Relaxed structures: Mn2Fe2PdNi11

Biaxial strain was applied to Mn2Fe2PdNi11 in the (100) plane. Positive strain is tensile. Indices refer to the conventional cell of the ordered crystal (Amm2). The atoms and the rest of the lattice relaxed, so that the only stress is the imposed one.

Mn2Fe2PdNi11 (Amm2), -1% biaxial strain in the (100) plane, spin-polarized, relaxed in PBEsol (VASP):
{"group": "Amm2", "cell": {"a": 3.565, "b": 14.021, "c": 7.002}, "sites": [["Fe", "4d", 0, 0.1286, 0.8816], ["Mn", "4d", 0, 0.1268, 0.3688], ["Ni", "2a", 0, 0, 0.1198], ["Ni", "2b", 0.5, 0, 0.3664], ["Ni", "2b", 0.5, 0, 0.8831], ["Ni", "4d", 0, 0.249, 0.6251], ["Ni", "4e", 0.5, 0.1261, 0.1215], ["Ni", "4e", 0.5, 0.1286, 0.6288], ["Ni", "4e", 0.5, 0.2496, 0.8754], ["Pd", "2a", 0, 0, 0.6283]]}

Mn2Fe2PdNi11 (Amm2), +1% biaxial strain in the (100) plane, spin-polarized, relaxed in PBEsol (VASP):
{"group": "Amm2", "cell": {"a": 3.483, "b": 14.304, "c": 7.144}, "sites": [["Fe", "4d", 0, 0.128, 0.8805], ["Mn", "4d", 0, 0.1267, 0.3699], ["Ni", "2a", 0, 0, 0.1204], ["Ni", "2b", 0.5, 0, 0.3655], ["Ni", "2b", 0.5, 0, 0.8836], ["Ni", "4d", 0, 0.2499, 0.6251], ["Ni", "4e", 0.5, 0.1258, 0.1209], ["Ni", "4e", 0.5, 0.1293, 0.6294], ["Ni", "4e", 0.5, 0.2491, 0.8756], ["Pd", "2a", 0, 0, 0.6276]]}

Mn2Fe2PdNi11 (Amm2), +2% biaxial strain in the (100) plane, spin-polarized, relaxed in PBEsol (VASP):
{"group": "Amm2", "cell": {"a": 3.442, "b": 14.446, "c": 7.214}, "sites": [["Fe", "4d", 0, 0.1277, 0.88], ["Mn", "4d", 0, 0.1267, 0.3704], ["Ni", "2a", 0, 0, 0.1207], ["Ni", "2b", 0.5, 0, 0.365], ["Ni", "2b", 0.5, 0, 0.8839], ["Ni", "4d", 0, 0.2497, 0.1251], ["Ni", "4e", 0.5, 0.1256, 0.1206], ["Ni", "4e", 0.5, 0.1297, 0.6297], ["Ni", "4e", 0.5, 0.2488, 0.8757], ["Pd", "2a", 0, 0, 0.6273]]}

Mn2Fe2PdNi11 (Amm2), +2% biaxial strain in the (100) plane, other dimensions held, spin-polarized, relaxed in PBEsol (VASP):
{"group": "Amm2", "cell": {"a": 3.524, "b": 14.446, "c": 7.214}, "sites": [["Fe", "4d", 0, 0.1281, 0.8806], ["Mn", "4d", 0, 0.1267, 0.3699], ["Ni", "2a", 0, 0, 0.1199], ["Ni", "2b", 0.5, 0, 0.3654], ["Ni", "2b", 0.5, 0, 0.8835], ["Ni", "4d", 0, 0.2499, 0.6251], ["Ni", "4e", 0.5, 0.1258, 0.1205], ["Ni", "4e", 0.5, 0.1293, 0.6299], ["Ni", "4e", 0.5, 0.2489, 0.8757], ["Pd", "2a", 0, 0, 0.6279]]}
